Relaxed structures: In3Ga3AsSb5

One point defect at a time was put into In3Ga3AsSb5: Ga vacancy (next to 2 As and 2 Sb); Ga interstitial; In interstitial. The perfect cell has 36 atoms. Its lattice was held, and the atoms relaxed.

In3Ga3AsSb5 (Cm), relaxed in r2SCAN:
{"group": "Cm", "cell": {"a": 14.768, "b": 4.437, "c": 12.551, "beta": 115.39}, "sites": [["As", "2a", 0.1596, 0, 0.2099], ["Ga", "2a", 0.0072, 0, 0.0123], ["Ga", "2a", 0.1642, 0.5, 0.3215], ["Ga", "2a", 0.3353, 0, 0.6662], ["In", "2a", 0.0014, 0, 0.4979], ["In", "2a", 0.1677, 0.5, 0.8356], ["In", "2a", 0.3213, 0, 0.1676], ["Sb", "2a", 0.0045, 0.5, 0.3671], ["Sb", "2a", 0.1742, 0, 0.7068], ["Sb", "2a", 0.3272, 0.5, 0.5377], ["Sb", "2a", 0.3403, 0.5, 0.0452], ["Sb", "2a", 0.4971, 0, 0.8823]]}

In3Ga3AsSb5 (Cm), relaxed in PBEsol:
{"group": "Cm", "cell": {"a": 14.697, "b": 4.416, "c": 12.493, "beta": 115.37}, "sites": [["As", "2a", 0.1595, 0, 0.2103], ["Ga", "2a", 0.0076, 0, 0.0123], ["Ga", "2a", 0.1646, 0.5, 0.3212], ["Ga", "2a", 0.3357, 0, 0.6661], ["In", "2a", 0.0012, 0, 0.4978], ["In", "2a", 0.1675, 0.5, 0.8358], ["In", "2a", 0.3209, 0, 0.1676], ["Sb", "2a", 0.0045, 0.5, 0.3668], ["Sb", "2a", 0.1743, 0, 0.7067], ["Sb", "2a", 0.327, 0.5, 0.5376], ["Sb", "2a", 0.3405, 0.5, 0.0453], ["Sb", "2a", 0.4968, 0, 0.8823]]}

A neutral Ga vacancy (next to 2 As and 2 Sb) in In3Ga3AsSb5 (Cm), 36-atom cell, relaxed in r2SCAN:
35
Lattice="7.3841 -6.6561 -0.0072 -7.3841 -6.6561 0.0072 5.3698 0 -11.3447" pbc="T T T"
Ga 5.457 -8.93 -11.152
Ga -1.991 -6.656 -11.179
Ga 5.457 -4.383 -11.152
Sb 2.8 -8.863 -10.814
Sb 10.118 -6.656 -10.77
Sb 2.8 -4.449 -10.814
In 9.106 -8.918 -9.396
In 9.106 -4.395 -9.396
In 1.955 -6.656 -9.269
As -0.731 -6.656 -8.963
As 6.514 -8.947 -8.908
As 6.514 -4.366 -8.908
Ga 6.082 -11.133 -7.782
Ga 6.082 -2.179 -7.782
Sb 3.454 -11.094 -7.165
Sb 4.011 -6.656 -7.225
Sb 3.454 -2.218 -7.165
In 2.742 -8.738 -5.788
In 2.742 -4.574 -5.788
In 9.92 -6.656 -5.715
Sb -0.067 -8.862 -5.277
Sb 7.106 -6.656 -5.332
Sb -0.067 -4.45 -5.277
Ga 6.76 -8.843 -3.82
Ga -0.614 -6.656 -3.785
Ga 6.76 -4.469 -3.82
Sb -3.255 -6.656 -3.369
Sb 4.138 -8.9 -3.345
Sb 4.138 -4.412 -3.345
In 3.368 -6.656 -1.856
In -4.059 -8.846 -1.839
In -4.059 -4.467 -1.839
Sb 0.554 -11.109 -1.352
Sb 0.554 -2.203 -1.352
Sb 0.583 -6.656 -1.296

A neutral Ga vacancy (next to 2 As and 2 Sb) in In3Ga3AsSb5 (Cm), 36-atom cell, relaxed in PBEsol:
35
Lattice="7.3483 -6.6245 -0.0064 -7.3483 -6.6245 0.0064 5.3425 0 -11.2933" pbc="T T T"
Ga 5.427 -8.884 -11.089
Ga -1.978 -6.624 -11.124
Ga 5.427 -4.365 -11.089
Sb 2.775 -8.821 -10.752
Sb 2.775 -4.428 -10.752
Sb 10.066 -6.624 -10.71
In 9.041 -8.873 -9.342
In 9.041 -4.376 -9.342
In 1.961 -6.624 -9.175
As -0.723 -6.624 -8.912
As 6.451 -8.86 -8.826
As 6.451 -4.389 -8.826
Ga 6.047 -11.077 -7.739
Ga 6.047 -2.172 -7.739
Sb 4.173 -6.624 -7.25
Sb 3.429 -11.034 -7.125
Sb 3.429 -2.215 -7.125
In 2.744 -8.634 -5.807
In 2.744 -4.615 -5.807
In 9.847 -6.624 -5.687
Sb 7.032 -6.624 -5.352
Sb -0.054 -8.813 -5.261
Sb -0.054 -4.436 -5.261
Ga 6.732 -8.8 -3.815
Ga -0.607 -6.624 -3.767
Ga 6.732 -4.449 -3.815
Sb -3.246 -6.624 -3.362
Sb 4.111 -8.86 -3.349
Sb 4.111 -4.389 -3.349
In -4.048 -8.803 -1.83
In 3.354 -6.624 -1.85
In -4.048 -4.446 -1.83
Sb 0.538 -11.053 -1.345
Sb 0.572 -6.624 -1.284
Sb 0.538 -2.196 -1.345

A neutral Ga interstitial in In3Ga3AsSb5 (Cm), 36-atom cell, relaxed in r2SCAN:
37
Lattice="7.3841 -6.6561 -0.0072 -7.3841 -6.6561 0.0072 5.3698 0 -11.3447" pbc="T T T"
Ga 5.408 -8.875 -11.154
Ga 5.404 -4.376 -11.151
Ga -1.98 -6.718 -11.144
Sb 2.768 -8.875 -10.814
Sb 10.152 -6.667 -10.796
Sb 2.768 -4.427 -10.789
In 9.178 -8.875 -9.415
In 1.821 -6.662 -9.427
In 9.205 -4.431 -9.434
As 6.595 -4.441 -8.955
As 6.578 -8.875 -8.938
As -0.789 -6.653 -8.948
Ga 6.058 -2.219 -7.807
Ga 6.093 -11.091 -7.738
Ga 6.093 -6.658 -7.738
Sb 3.485 -11.115 -7.189
Sb 3.485 -6.635 -7.189
Sb 3.469 -2.219 -7.181
In 2.736 -8.875 -5.762
In 10.081 -6.659 -5.717
In 2.697 -4.434 -5.71
Sb -0.117 -8.875 -5.314
Sb 7.299 -6.667 -5.278
Sb -0.085 -4.426 -5.271
Ga -0.65 -6.612 -3.813
Ga 6.734 -4.482 -3.821
Ga -0.548 -2.219 -3.799
Sb 4.197 -8.875 -3.335
Sb -3.244 -6.675 -3.34
Sb 4.14 -4.418 -3.347
Ga 1.352 -8.875 -2.85
In -4.016 -8.875 -1.842
In 3.397 -6.606 -1.836
In -3.987 -4.488 -1.829
Sb 0.566 -11.149 -1.297
Sb 0.566 -6.6 -1.297
Sb 0.597 -2.219 -1.323

A neutral Ga interstitial in In3Ga3AsSb5 (Cm), 36-atom cell, relaxed in PBEsol:
37
Lattice="7.3483 -6.6245 -0.0064 -7.3483 -6.6245 0.0064 5.3425 0 -11.2933" pbc="T T T"
Ga 5.39 -8.833 -11.119
Ga -1.974 -6.693 -11.089
Ga 5.374 -4.348 -11.095
Sb 2.76 -8.833 -10.768
Sb 10.098 -6.636 -10.746
Sb 2.75 -4.405 -10.74
In 9.125 -8.833 -9.372
In 1.81 -6.634 -9.386
In 9.158 -4.407 -9.392
As 6.539 -8.833 -8.897
As -0.786 -6.62 -8.901
As 6.562 -4.42 -8.907
Ga 6.024 -2.208 -7.777
Ga 6.064 -11.037 -7.7
Ga 6.064 -6.629 -7.7
Sb 3.466 -11.059 -7.157
Sb 3.466 -6.606 -7.157
Sb 3.448 -2.208 -7.151
In 2.712 -8.833 -5.726
In 10.032 -6.626 -5.69
In 2.684 -4.415 -5.683
Sb -0.128 -8.833 -5.3
Sb 7.263 -6.631 -5.255
Sb -0.085 -4.41 -5.249
Ga -0.637 -6.589 -3.791
Ga 6.711 -4.451 -3.797
Ga -0.528 -2.208 -3.786
Sb 4.191 -8.833 -3.323
Sb -3.225 -6.643 -3.326
Sb 4.123 -4.398 -3.332
Ga 1.351 -8.833 -2.837
In -3.998 -8.833 -1.834
In 3.374 -6.58 -1.831
In -3.975 -4.461 -1.825
Sb 0.558 -11.107 -1.287
Sb 0.558 -6.558 -1.287
Sb 0.593 -2.208 -1.319

A neutral In interstitial in In3Ga3AsSb5 (Cm), 36-atom cell, relaxed in r2SCAN:
37
Lattice="7.3841 -6.6561 -0.0072 -7.3841 -6.6561 0.0072 5.3698 0 -11.3447" pbc="T T T"
Ga 5.374 -8.924 -11.175
Ga 5.374 -4.482 -11.175
Ga -1.874 -6.703 -11.081
Sb 10.12 -6.703 -10.867
Sb 2.741 -8.927 -10.83
Sb 2.741 -4.479 -10.83
In 9.181 -8.927 -9.459
In 9.181 -4.479 -9.459
In 1.843 -6.703 -9.43
As 6.58 -8.924 -8.978
As 6.58 -4.483 -8.978
As -0.746 -6.703 -8.88
Ga 6.078 -11.136 -7.765
Ga 6.117 -6.703 -7.781
Ga 6.078 -2.27 -7.765
Sb 3.471 -11.144 -7.218
Sb 3.525 -6.703 -7.22
Sb 3.471 -2.262 -7.218
In 2.716 -8.906 -5.77
In 2.716 -4.5 -5.77
In 2.689 -0.047 -5.757
Sb -0.069 -8.831 -5.347
Sb 7.296 -6.703 -5.323
Sb -0.069 -4.576 -5.347
Ga -0.599 -11 -3.906
Ga -0.599 -2.406 -3.906
Ga -0.702 -6.703 -3.845
Sb 4.109 -8.921 -3.363
Sb -3.287 -6.703 -3.378
Sb 4.109 -4.486 -3.363
In 6.087 -6.703 -2.345
In 3.065 -6.703 -1.853
In -4.012 -4.496 -1.874
In 3.372 -2.255 -1.881
Sb 0.604 -11.085 -1.336
Sb 0.347 -6.703 -1.33
Sb 0.604 -2.321 -1.336

A neutral In interstitial in In3Ga3AsSb5 (Cm), 36-atom cell, relaxed in PBEsol:
37
Lattice="7.3483 -6.6245 -0.0064 -7.3483 -6.6245 0.0064 5.3425 0 -11.2933" pbc="T T T"
Ga 5.352 -8.888 -11.124
Ga 5.352 -4.455 -11.124
Ga -1.86 -6.671 -11.04
Sb 2.73 -8.884 -10.78
Sb 10.076 -6.671 -10.819
Sb 2.73 -4.458 -10.78
In 9.134 -8.884 -9.418
In 1.831 -6.671 -9.388
In 9.134 -4.459 -9.418
As 6.548 -8.88 -8.93
As 6.548 -4.463 -8.93
As -0.743 -6.671 -8.835
Ga 6.049 -11.083 -7.732
Ga 6.093 -6.671 -7.741
Ga 6.049 -2.26 -7.732
Sb 3.453 -11.092 -7.188
Sb 3.51 -6.671 -7.192
Sb 3.453 -2.25 -7.188
In 2.708 -8.863 -5.742
In 2.708 -4.48 -5.742
In 2.667 -0.047 -5.732
Sb -0.065 -8.782 -5.33
Sb 7.253 -6.671 -5.289
Sb -0.065 -4.56 -5.33
Ga -0.591 -10.942 -3.889
Ga -0.591 -2.401 -3.889
Ga -0.697 -6.671 -3.83
Sb -3.273 -6.671 -3.368
Sb 4.091 -8.873 -3.342
Sb 4.091 -4.469 -3.342
In 6.043 -6.671 -2.335
In -3.992 -4.474 -1.865
In 3.356 -2.244 -1.872
In 3.033 -6.671 -1.835
Sb 0.598 -11.036 -1.337
Sb 0.322 -6.671 -1.32
Sb 0.598 -2.307 -1.337
